Magnetic moments of Dy2CdFe2Sn3 (Cmcm)

The starting structure is that of CeRhSn2 (Cmcm), with Ce replaced by Dy, Rh replaced by Fe, and the Sn on one of its sites replaced by Cd.

Method
VASP relaxed the atoms and the lattice in PBE, with PBE PAW potentials (Fe_pv, Cd, Sn_d, Dy_3), a 520 eV cutoff, Gaussian smearing of 0.1 eV and 6×6×3 k-points along the computed cell's own vectors. The spins are collinear and spin–orbit coupling is left out, so no moment has an orbital part. An atom's moment is the part within a sphere round it, so the atoms' moments needn't add up to the cell's. In a test, such moments on V to Ni lay typically 0.2 to 0.4 μB from measured ordered moments. In a test, a search of spin orders like the one below ended with antiparallel spins for three in four known antiferromagnets, and with parallel ones for seven in eight ferromagnets.

Computing times, on virtual CPUs of a shared server
Method | k-points | Work | Runs | Total CPU time
PBE (VASP) | 6×6×3 | 1 cell of 16 atoms, relaxed | 12 | 17 h
A total includes any relaxation, mostly from another method's geometry, and further runs for band edges, spin states, other properties or references, whose cells and meshes can differ.

The 4f electrons of Dy are frozen in the core, as in Dy³⁺, so no computed moment includes theirs. By Hund's rules the free ion has 10 μB, from spin and orbit together, and a crystal's field can lower that. The PBE formation energy is against the pure elements, each relaxed by the same method, and has no fitted corrections. In a test on known compounds, such values lay typically 0.05 eV per atom from measured enthalpies, and over 0.18 in one case of ten. It doesn't show whether the crystal is stable against other compounds.

Structure
The crystal is orthorhombic (Cmcm). Its 16-atom cell in JSON:
{"lattice_angstrom": [[-4.4462, 0.0, 0.0], [-2.2231, 8.3632, 0.0], [0.0, 0.0, -9.5821]], "species": ["Fe", "Fe", "Fe", "Fe", "Cd", "Cd", "Sn", "Sn", "Sn", "Sn", "Sn", "Sn", "Dy", "Dy", "Dy", "Dy"], "fractional": [[0.8414, 0.3172, 0.0336], [0.1586, 0.6828, 0.9664], [0.1586, 0.6828, 0.5336], [0.8414, 0.3172, 0.4664], [0.8996, 0.2009, 0.75], [0.1004, 0.7991, 0.25], [0.6868, 0.6265, 0.0898], [0.3132, 0.3735, 0.9102], [0.3132, 0.3735, 0.5898], [0.6868, 0.6265, 0.4102], [0.0644, 0.8712, 0.75], [0.9356, 0.1288, 0.25], [0.6989, 0.6021, 0.75], [0.3011, 0.3979, 0.25], [0.5, 0.0, 0.0], [0.5, 0.0, 0.5]]}

Spin moments in μB, without the 4f electrons of Dy, in the same order of atoms:
PBE: 2.09 2.09 2.09 2.09 −0.01 −0.01 −0.02 −0.02 −0.02 −0.02 0.00 0.00 −0.09 −0.09 −0.04 −0.04

Results
Net spin moment of the 16-atom cell, without the 4f electrons of Dy: PBE gives 8.19 μB
Formation energy: PBE gives −0.238 eV/atom
Volume: PBE gives 22.27 Å³ per atom

In PBE the state given has parallel spins, and no gap or one of under 0.1 eV. Its spins started with sizes of 3 μB on Fe. The crystal was first relaxed from a start with parallel spins, and two other patterns of signs were then tried at that geometry. The first state is the one given. The nearest other had antiparallel spins that cancel, and lay 39 meV per atom of Fe above it. An order that wasn't tried may lie lower. The relaxation kept the symmetry of the atoms and their starting spins. Any distortions of under 0.02 Å were then averaged out.